Relaxed structures: Ta2Au

In Ta2Au, a fraction x of the Au atoms was replaced by Ag. Every composition used one cell of 12 atoms with 4 of these sites, and the atoms and the lattice relaxed.

Ta2Au (P-1), relaxed in r2SCAN:
{"group": "P-1", "cell": {"a": 3.431, "b": 5.532, "c": 6.161, "alpha": 105.76, "beta": 90.01, "gamma": 108.06}, "sites": [["Au", "2i", 0.3303, 0.6606, 0.4159], ["Ta", "2i", 0.0061, 0.012, 0.7589], ["Ta", "2i", 0.3395, 0.679, 0.9155]]}

Ta2Au (started in P-1), relaxed in PBEsol (doubtful: it relaxed to a cell whose proportions differ from the given one's by over 8%):
{"group": "C2/m", "cell": {"a": 10.452, "b": 3.429, "c": 6.078, "beta": 106.36}, "sites": [["Au", "4i", 0.1707, 0.5, 0.586], ["Ta", "4i", 0.0044, 0, 0.7576], ["Ta", "4i", 0.1612, 0.5, 0.0834]]}

Ta8AgAu3 (P1), relaxed in PBEsol (doubtful: it relaxed to a cell whose proportions differ from the given one's by over 8%):
12
Lattice="1.7084 1.4368 -5.0097 6.8357 -0.0003 0.0006 -3.4176 -6.121 0.0515" pbc="T T T"
Ta 1.713 -0.048 -4.956
Ta 5.122 -0.055 -4.949
Ta -0.002 -4.647 -3.355
Ta 3.42 -4.639 -3.352
Au -0.007 -1.587 -3.293
Au 3.425 -1.595 -3.265
Au 1.7 -3.104 -1.678
Ag 5.136 -3.081 -1.689
Ta 1.711 -0.042 -1.612
Ta 5.125 -0.04 -1.602
Ta 0.002 -4.634 0.009
Ta 3.416 -4.634 -0.003

Ta4AgAu (P1), relaxed in r2SCAN:
12
Lattice="1.7077 1.47 -5.0178 6.8334 -0.0002 0.0009 -3.4165 -6.2508 0.0545" pbc="T T T"
Ta 1.709 -0.03 -4.938
Ta 5.126 -0.03 -4.938
Ta -0.001 -4.735 -3.367
Ta 3.416 -4.735 -3.367
Au -0.001 -1.638 -3.301
Au 3.416 -1.638 -3.3
Ag 1.708 -3.14 -1.677
Ag 5.125 -3.14 -1.677
Ta 1.709 -0.048 -1.602
Ta 5.125 -0.048 -1.601
Ta -0.001 -4.752 -0.003
Ta 3.416 -4.752 -0.003

Ta4AgAu (P1), relaxed in PBEsol (doubtful: it relaxed to a cell whose proportions differ from the given one's by over 8%):
12
Lattice="1.7056 1.4439 -4.9898 6.8254 0 0.001 -3.4127 -6.1594 0.0483" pbc="T T T"
Ta 1.707 -0.043 -4.931
Ta 5.119 -0.043 -4.931
Ta -0.001 -4.678 -3.348
Ta 3.412 -4.678 -3.347
Au -0.001 -1.607 -3.271
Au 3.412 -1.607 -3.271
Ag 1.706 -3.106 -1.681
Ag 5.119 -3.106 -1.68
Ta 1.706 -0.038 -1.599
Ta 5.119 -0.038 -1.598
Ta -0.001 -4.674 0.007
Ta 3.412 -4.674 0.007

Ta8Ag3Au (P1), relaxed in PBEsol (doubtful: it relaxed to a cell whose proportions differ from the given one's by over 8%):
12
Lattice="1.6977 1.4511 -4.9813 6.7946 -0.0002 0.0013 -3.3971 -6.2064 0.043" pbc="T T T"
Ta 1.699 -0.036 -4.934
Ta 5.095 -0.035 -4.919
Ta 3.401 -4.722 -3.353
Ta -0.005 -4.718 -3.343
Au 0.007 -1.615 -3.278
Ag 3.389 -1.639 -3.256
Ag 1.703 -3.131 -1.667
Ag 5.091 -3.122 -1.686
Ta 1.702 -0.032 -1.59
Ta 5.093 -0.042 -1.593
Ta -0.002 -4.724 0.003
Ta 3.399 -4.717 -0.006

Ta2Ag (P-1), relaxed in r2SCAN:
{"group": "P-1", "cell": {"a": 3.388, "b": 5.478, "c": 6.38, "alpha": 106.24, "beta": 90.01, "gamma": 108.01}, "sites": [["Ag", "2i", 0.3312, 0.6625, 0.4208], ["Ta", "2i", 0.0059, 0.0122, 0.768], ["Ta", "2i", 0.3408, 0.6816, 0.9185]]}

Ta2Ag (P-1), relaxed in PBEsol (doubtful: it relaxed to a cell whose proportions differ from the given one's by over 8%):
{"group": "P-1", "cell": {"a": 3.385, "b": 5.45, "c": 6.254, "alpha": 105.85, "beta": 90.0, "gamma": 108.08}, "sites": [["Ag", "2i", 0.3297, 0.6594, 0.4177], ["Ta", "2i", 0.0044, 0.0084, 0.7644], ["Ta", "2i", 0.3403, 0.6805, 0.9198]]}
